Computed properties of MgCrF4 (Cmmm)

MgCrF4 was built from MgNiF4 (Cmmm; itself made from NiF2 by substitution) by replacing Ni by Cr.

How was it computed?
PBE: plane-wave DFT (Quantum ESPRESSO), gave the structure
MACE-MPA-0: machine-learned potential, relaxed for itself

Computing times, on virtual CPUs of a shared server
Method | k-points | One run
PBE (Quantum ESPRESSO) | 8×8×12 | 2.1 min on 16 CPUs
MACE-MPA-0 | n/a | under 1 s on 1 CPU
One run is the wall time to compute the 6-atom cell from scratch, at fixed geometry with those k-points, plus any analysis of its bands, orbitals and charges, which differs between methods.

A machine-learned potential finds that this structure, once disturbed, distorts and gains at least 17 meV per atom. The density of states is a broadened average over interpolated bands, and can be 20% or more from the value at the Fermi level itself. PBE often misses the gap of magnetic compounds like this one. The spins were started parallel, and another order may lie lower.

Where are the atoms?
Orthorhombic, Cmmm (No. 65), with a = 6.596 Å, b = 6.763 Å, c = 3.278 Å
F 4g (0.306, 0, 0), 4j (0, 0.208, 1/2)
Mg 2c (0, 1/2, 1/2)
Cr 2a (0, 0, 0)

What does the calculation predict?
Formation energy (eV/atom): PBE gives −2.887
Spin moment per atom (μB): PBE gives 0.67
Volume per atom (Å³): PBE gives 12.19, MACE-MPA-0 gives 12.56
Density of states at E_F (states/eV per atom): PBE gives 0.39

It has no band gap in PBE, and the states at the Fermi level are mainly Cr d. In VASP, PBE gives a density of states at E_F of 0.46 states/eV per atom.

What is known of its stability?
At 0 K, MACE-MPA-0 finds it unstable, with imaginary vibration at the zone centre (down to 196i cm⁻¹).